Relaxed structures: Ca2CdPBi

A uniaxial stress strained Ca2CdPBi along [100]. Positive strain is tensile. Indices refer to the conventional cell of the ordered crystal (Cmc21). The atoms and the rest of the lattice relaxed, so that the only stress is the imposed one.

Ca2CdPBi (Cmc21), relaxed in GAM (VASP):
{"group": "Cmc2_1", "cell": {"a": 4.47, "b": 18.024, "c": 7.115}, "sites": [["Bi", "4a", 0, 0.1857, 0.1867], ["Ca", "4a", 0, 0.0198, 0.0006], ["Ca", "4a", 0, 0.1745, 0.6937], ["Cd", "4a", 0, 0.4021, 0.8452], ["P", "4a", 0, 0.4424, 0.211]]}

Ca2CdPBi (Cmc21), -0.75% uniaxial strain along [100], relaxed in HSE06 (VASP):
{"group": "Cmc2_1", "cell": {"a": 4.396, "b": 17.594, "c": 7.012}, "sites": [["Bi", "4a", 0, 0.1828, 0.1969], ["Ca", "4a", 0, 0.0221, 0.9951], ["Ca", "4a", 0, 0.1816, 0.6978], ["Cd", "4a", 0, 0.4041, 0.839], ["P", "4a", 0, 0.4432, 0.2083]]}

Ca2CdPBi (Cmc21), -0.75% uniaxial strain along [100], relaxed in PBEsol (VASP):
{"group": "Cmc2_1", "cell": {"a": 4.345, "b": 17.389, "c": 6.903}, "sites": [["Bi", "4a", 0, 0.184, 0.1947], ["Ca", "4a", 0, 0.022, 0.997], ["Ca", "4a", 0, 0.1806, 0.695], ["Cd", "4a", 0, 0.405, 0.8386], ["P", "4a", 0, 0.4428, 0.2118]]}

Ca2CdPBi (Cmc21), -0.75% uniaxial strain along [100], relaxed in r2SCAN (VASP):
{"group": "Cmc2_1", "cell": {"a": 4.388, "b": 17.584, "c": 7.012}, "sites": [["Bi", "4a", 0, 0.1827, 0.1977], ["Ca", "4a", 0, 0.0224, 0.9951], ["Ca", "4a", 0, 0.1819, 0.6968], ["Cd", "4a", 0, 0.405, 0.8389], ["P", "4a", 0, 0.4428, 0.2086]]}

Ca2CdPBi (Cmc21), -0.75% uniaxial strain along [100], relaxed in GAM (VASP):
{"group": "Cmc2_1", "cell": {"a": 4.436, "b": 18.088, "c": 7.123}, "sites": [["Bi", "4a", 0, 0.1859, 0.1852], ["Ca", "4a", 0, 0.0203, 0.0009], ["Ca", "4a", 0, 0.1741, 0.694], ["Cd", "4a", 0, 0.4017, 0.8463], ["P", "4a", 0, 0.4426, 0.2107]]}

Ca2CdPBi (Cmc21), -1.5% uniaxial strain along [100], relaxed in HSE06 (VASP):
{"group": "Cmc2_1", "cell": {"a": 4.362, "b": 17.645, "c": 7.022}, "sites": [["Bi", "4a", 0, 0.183, 0.304], ["Ca", "4a", 0, 0.0227, 0.5045], ["Ca", "4a", 0, 0.1812, 0.8023], ["Cd", "4a", 0, 0.404, 0.6601], ["P", "4a", 0, 0.4434, 0.2919]]}

Ca2CdPBi (Cmc21), -1.5% uniaxial strain along [100], relaxed in PBEsol (VASP):
{"group": "Cmc2_1", "cell": {"a": 4.312, "b": 17.443, "c": 6.912}, "sites": [["Bi", "4a", 0, 0.1842, 0.1938], ["Ca", "4a", 0, 0.0226, 0.9975], ["Ca", "4a", 0, 0.18, 0.6947], ["Cd", "4a", 0, 0.405, 0.8395], ["P", "4a", 0, 0.443, 0.2116]]}

Ca2CdPBi (Cmc21), -1.5% uniaxial strain along [100], relaxed in r2SCAN (VASP):
{"group": "Cmc2_1", "cell": {"a": 4.355, "b": 17.635, "c": 7.022}, "sites": [["Bi", "4a", 0, 0.1829, 0.1967], ["Ca", "4a", 0, 0.0229, 0.9955], ["Ca", "4a", 0, 0.1814, 0.6966], ["Cd", "4a", 0, 0.4049, 0.8399], ["P", "4a", 0, 0.443, 0.2085]]}

Ca2CdPBi (Cmc21), -1.5% uniaxial strain along [100], relaxed in GAM (VASP):
{"group": "Cmc2_1", "cell": {"a": 4.403, "b": 18.15, "c": 7.133}, "sites": [["Bi", "4a", 0, 0.1862, 0.1838], ["Ca", "4a", 0, 0.0208, 0.0012], ["Ca", "4a", 0, 0.1737, 0.6944], ["Cd", "4a", 0, 0.4014, 0.8473], ["P", "4a", 0, 0.4428, 0.2105]]}

Ca2CdPBi (Cmc21), -2.25% uniaxial strain along [100], relaxed in HSE06 (VASP):
{"group": "Cmc2_1", "cell": {"a": 4.329, "b": 17.695, "c": 7.032}, "sites": [["Bi", "4a", 0, 0.1832, 0.195], ["Ca", "4a", 0, 0.0233, 0.9959], ["Ca", "4a", 0, 0.1808, 0.6975], ["Cd", "4a", 0, 0.4039, 0.8408], ["P", "4a", 0, 0.4436, 0.2079]]}

Ca2CdPBi (Cmc21), -2.25% uniaxial strain along [100], relaxed in PBEsol (VASP):
{"group": "Cmc2_1", "cell": {"a": 4.279, "b": 17.5, "c": 6.922}, "sites": [["Bi", "4a", 0, 0.1844, 0.193], ["Ca", "4a", 0, 0.0232, 0.9979], ["Ca", "4a", 0, 0.1796, 0.6944], ["Cd", "4a", 0, 0.405, 0.8404], ["P", "4a", 0, 0.4433, 0.2114]]}

Ca2CdPBi (Cmc21), -2.25% uniaxial strain along [100], relaxed in r2SCAN (VASP):
{"group": "Cmc2_1", "cell": {"a": 4.322, "b": 17.686, "c": 7.031}, "sites": [["Bi", "4a", 0, 0.1831, 0.1957], ["Ca", "4a", 0, 0.0235, 0.9959], ["Ca", "4a", 0, 0.181, 0.6964], ["Cd", "4a", 0, 0.4048, 0.8408], ["P", "4a", 0, 0.4432, 0.2083]]}

Ca2CdPBi (Cmc21), -2.25% uniaxial strain along [100], relaxed in GAM (VASP):
{"group": "Cmc2_1", "cell": {"a": 4.369, "b": 18.207, "c": 7.144}, "sites": [["Bi", "4a", 0, 0.1865, 0.1823], ["Ca", "4a", 0, 0.0213, 0.0016], ["Ca", "4a", 0, 0.1734, 0.6947], ["Cd", "4a", 0, 0.4011, 0.8483], ["P", "4a", 0, 0.443, 0.2102]]}

Ca2CdPBi (Cmc21), -2.25% uniaxial strain along [100], other dimensions held, relaxed in HSE06 (VASP):
{"group": "Cmc2_1", "cell": {"a": 4.329, "b": 17.545, "c": 7.003}, "sites": [["Bi", "4a", 0, 0.1837, 0.1947], ["Ca", "4a", 0, 0.023, 0.9959], ["Ca", "4a", 0, 0.181, 0.6976], ["Cd", "4a", 0, 0.4038, 0.8402], ["P", "4a", 0, 0.4433, 0.2087]]}

Ca2CdPBi (Cmc21), -2.25% uniaxial strain along [100], other dimensions held, relaxed in PBEsol (VASP):
{"group": "Cmc2_1", "cell": {"a": 4.279, "b": 17.335, "c": 6.894}, "sites": [["Bi", "4a", 0, 0.1849, 0.1925], ["Ca", "4a", 0, 0.0228, 0.9979], ["Ca", "4a", 0, 0.1798, 0.6944], ["Cd", "4a", 0, 0.4047, 0.84], ["P", "4a", 0, 0.4429, 0.2123]]}

Ca2CdPBi (Cmc21), -2.25% uniaxial strain along [100], other dimensions held, relaxed in r2SCAN (VASP):
{"group": "Cmc2_1", "cell": {"a": 4.322, "b": 17.534, "c": 7.003}, "sites": [["Bi", "4a", 0, 0.1835, 0.1954], ["Ca", "4a", 0, 0.0232, 0.9959], ["Ca", "4a", 0, 0.1812, 0.6965], ["Cd", "4a", 0, 0.4046, 0.8403], ["P", "4a", 0, 0.4429, 0.2091]]}

Ca2CdPBi (Cmc21), -2.25% uniaxial strain along [100], other dimensions held, relaxed in GAM (VASP):
{"group": "Cmc2_1", "cell": {"a": 4.369, "b": 18.027, "c": 7.115}, "sites": [["Bi", "4a", 0, 0.1869, 0.1823], ["Ca", "4a", 0, 0.0211, 0.0015], ["Ca", "4a", 0, 0.1738, 0.6944], ["Cd", "4a", 0, 0.4014, 0.8474], ["P", "4a", 0, 0.443, 0.2115]]}
